Relaxed structures: TlI

One point defect at a time was put into strained TlI: I vacancy; Tl vacancy; Tl interstitial. The perfect cell has 32 atoms. Its lattice was held, and the atoms relaxed.

A neutral Tl interstitial in TlI (I4/mmm), under +1% of biaxial strain in the (001) plane, 32-atom cell, spin-polarized, relaxed in PBE:
{"group": "I-42m", "cell": {"a": 14.394, "c": 14.214}, "sites": [["I", "8i", 0.1238, 0.1238, 0.3737], ["I", "8i", 0.1374, 0.1374, 0.8663], ["I", "16j", 0.1241, 0.3738, 0.1247], ["Tl", "2a", 0, 0, 0], ["Tl", "8i", 0.1252, 0.1252, 0.6231], ["Tl", "8i", 0.1392, 0.1392, 0.1364], ["Tl", "16j", 0.1218, 0.3742, 0.3748]]}
